Computed properties of Au4AgPdSn6 (P3m1)

This crystal was built from Au2CuSn3 (P-6m2; itself made from AuSn by substitution) by replacing 50% of the Cu by Ag in an ordered pattern, then replacing Cu by Pd.

How was it computed?
The geometry is from PBEsol (VASP, 500 eV cutoff) under symmetry constraints. Values from the machine-learned potential PET-OMat-S follow a separate relaxation.

Computing times, on virtual CPUs of a shared server
Method | k-points | One run
PBEsol (VASP) | 9×9×2 | 2.2 min on 4 CPUs
PET-OMat-S | n/a | under 1 s on 1 CPU
One run is the wall time to compute the 12-atom cell from scratch, at fixed geometry with those k-points, plus any analysis of its bands, orbitals and charges, which differs between methods.

The density of states is a broadened average over interpolated bands, and can be 20% or more from the value at the Fermi level itself.

What does the calculation predict?
Formation energy (eV/atom): PBEsol gives −0.238, PET-OMat-S gives −0.219
Volume per atom (Å³): PBEsol gives 21.96, PET-OMat-S gives 23.37
Bulk modulus (GPa): PET-OMat-S gives 69
Density of states within 0.4 eV of E_F (states/eV per atom): PBEsol gives 0.37

It has no band gap in PBEsol.

What is known of its stability?
At 0 K, PET-OMat-S finds no imaginary vibration in a supercell of 48 atoms.

Where are the atoms?
data_Au4AgPdSn6
_symmetry_space_group_name_H-M 'P3m1'
_symmetry_Int_Tables_number 156
_cell_length_a 4.269
_cell_length_b 4.269
_cell_length_c 16.699
_cell_angle_alpha 90
_cell_angle_beta 90
_cell_angle_gamma 120
loop_
_atom_site_label
_atom_site_fract_x
_atom_site_fract_y
_atom_site_fract_z
Ag1 0 0 0.08
Pd1 0 0 0.9171
Sn1 0.6667 0.3333 0.1663
Sn2 0.3333 0.6667 0.9903
Sn3 0.6667 0.3333 0.5008
Sn4 0.3333 0.6667 0.3319
Sn5 0.6667 0.3333 0.8416
Sn6 0.3333 0.6667 0.6697
Au1 0 0 0.4165
Au2 0 0 0.2474
Au3 0 0 0.7533
Au4 0 0 0.585